Relaxed structures: Li2TaNbO6

In Li2TaNbO6, one Li atom in 8 (site 2 of 2) was replaced by Cd or Hg. All runs used one cell of 40 atoms, in which the atoms and the lattice relaxed.

Cd substituting for Li (site 2 of 2) in Li2TaNbO6 (R3), 1 in 8, relaxed in PBE:
{"group": "R3", "cell": {"a": 10.528, "c": 13.951}, "sites": [["Cd", "3a", 0, 0, 0.762], ["Li", "3a", 0, 0, 0.2846], ["Li", "9b", 0.001, 0.5046, 0.2787], ["Li", "9b", 0.1637, 0.8294, 0.1146], ["Nb", "3a", 0, 0, 0.996], ["Nb", "9b", 0.009, 0.5018, 0.9981], ["O", "9b", 0.0008, 0.3096, 0.7388], ["O", "9b", 0.0041, 0.1892, 0.2374], ["O", "9b", 0.0048, 0.6978, 0.2354], ["O", "9b", 0.0069, 0.7997, 0.7342], ["O", "9b", 0.0217, 0.8608, 0.406], ["O", "9b", 0.0266, 0.1664, 0.9021], ["O", "9b", 0.1685, 0.1408, 0.0693], ["O", "9b", 0.1688, 0.0261, 0.5747], ["Ta", "3a", 0, 0, 0.5022], ["Ta", "9b", 0.1696, 0.8293, 0.831]]}

Hg substituting for Li (site 2 of 2) in Li2TaNbO6 (R3), 1 in 8, spin-polarized, relaxed in PBE:
{"group": "R3", "cell": {"a": 10.571, "c": 13.984}, "sites": [["Hg", "3a", 0, 0, 0.7491], ["Li", "3a", 0, 0, 0.2826], ["Li", "9b", 0.0003, 0.5046, 0.2816], ["Li", "9b", 0.16, 0.8261, 0.1168], ["Nb", "3a", 0, 0, 0.0025], ["Nb", "9b", 0.0109, 0.5031, 0.9985], ["O", "9b", 0.0002, 0.3077, 0.7376], ["O", "9b", 0.0033, 0.699, 0.2338], ["O", "9b", 0.0047, 0.1883, 0.2353], ["O", "9b", 0.007, 0.7893, 0.7321], ["O", "9b", 0.0222, 0.8632, 0.4051], ["O", "9b", 0.0261, 0.1692, 0.9057], ["O", "9b", 0.168, 0.1391, 0.0696], ["O", "9b", 0.1715, 0.0292, 0.5726], ["Ta", "3a", 0, 0, 0.5029], ["Ta", "9b", 0.1652, 0.3352, 0.8343]]}
